Relaxed structures: Rh3Pt4

A uniaxial stress strained Rh3Pt4 along [001]. Positive strain is tensile. Indices refer to the conventional cell of the ordered crystal (Immm). On the cubic axes of the simpler crystal in which Rh and Pt aren't told apart, [001] is of the type <110>. The atoms and the rest of the lattice relaxed, so that the only stress is the imposed one.

Rh3Pt4 (Immm), -2.4% uniaxial strain along [001], relaxed in r2SCAN (VASP):
{"group": "Immm", "cell": {"a": 2.761, "b": 3.919, "c": 18.796}, "sites": [["Pt", "4i", 0, 0, 0.2865], ["Pt", "4i", 0, 0, 0.4289], ["Rh", "2a", 0, 0, 0], ["Rh", "4i", 0, 0, 0.1417]]}

Rh3Pt4 (Immm), -2.4% uniaxial strain along [001], relaxed in PBEsol (VASP):
{"group": "Immm", "cell": {"a": 2.74, "b": 3.894, "c": 18.659}, "sites": [["Pt", "4i", 0, 0, 0.2864], ["Pt", "4i", 0, 0, 0.4289], ["Rh", "2a", 0, 0, 0], ["Rh", "4i", 0, 0, 0.1418]]}

Rh3Pt4 (Immm), -1.2% uniaxial strain along [001], relaxed in r2SCAN (VASP):
{"group": "Immm", "cell": {"a": 2.755, "b": 3.899, "c": 19.027}, "sites": [["Pt", "4i", 0, 0, 0.2866], ["Pt", "4i", 0, 0, 0.4289], ["Rh", "2a", 0, 0, 0], ["Rh", "4i", 0, 0, 0.1416]]}

Rh3Pt4 (Immm), -1.2% uniaxial strain along [001], relaxed in PBEsol (VASP):
{"group": "Immm", "cell": {"a": 2.735, "b": 3.872, "c": 18.889}, "sites": [["Pt", "4i", 0, 0, 0.2865], ["Pt", "4i", 0, 0, 0.4289], ["Rh", "2a", 0, 0, 0], ["Rh", "4i", 0, 0, 0.1417]]}

Rh3Pt4 (Immm), +1.2% uniaxial strain along [001], relaxed in r2SCAN (VASP):
{"group": "Immm", "cell": {"a": 2.742, "b": 3.856, "c": 19.489}, "sites": [["Pt", "4i", 0, 0, 0.2868], ["Pt", "4i", 0, 0, 0.429], ["Rh", "2a", 0, 0, 0], ["Rh", "4i", 0, 0, 0.1414]]}

Rh3Pt4 (Immm), +1.2% uniaxial strain along [001], relaxed in PBEsol (VASP):
{"group": "Immm", "cell": {"a": 2.723, "b": 3.83, "c": 19.347}, "sites": [["Pt", "4i", 0, 0, 0.2868], ["Pt", "4i", 0, 0, 0.429], ["Rh", "2a", 0, 0, 0], ["Rh", "4i", 0, 0, 0.1415]]}

Rh3Pt4 (Immm), +2.4% uniaxial strain along [001], relaxed in r2SCAN (VASP):
{"group": "Immm", "cell": {"a": 2.735, "b": 3.832, "c": 19.72}, "sites": [["Pt", "4i", 0, 0, 0.287], ["Pt", "4i", 0, 0, 0.4291], ["Rh", "2a", 0, 0, 0], ["Rh", "4i", 0, 0, 0.1413]]}

Rh3Pt4 (Immm), +2.4% uniaxial strain along [001], relaxed in PBEsol (VASP):
{"group": "Immm", "cell": {"a": 2.718, "b": 3.806, "c": 19.577}, "sites": [["Pt", "4i", 0, 0, 0.2869], ["Pt", "4i", 0, 0, 0.4291], ["Rh", "2a", 0, 0, 0], ["Rh", "4i", 0, 0, 0.1413]]}

Rh3Pt4 (Immm), +2.4% uniaxial strain along [001], other dimensions held, relaxed in r2SCAN (VASP):
{"group": "Immm", "cell": {"a": 2.749, "b": 3.878, "c": 19.72}, "sites": [["Pt", "4i", 0, 0, 0.2869], ["Pt", "4i", 0, 0, 0.4291], ["Rh", "2a", 0, 0, 0], ["Rh", "4i", 0, 0, 0.1413]]}

Rh3Pt4 (Immm), +2.4% uniaxial strain along [001], other dimensions held, relaxed in PBEsol (VASP):
{"group": "Immm", "cell": {"a": 2.73, "b": 3.851, "c": 19.577}, "sites": [["Pt", "4i", 0, 0, 0.2869], ["Pt", "4i", 0, 0, 0.429], ["Rh", "2a", 0, 0, 0], ["Rh", "4i", 0, 0, 0.1414]]}
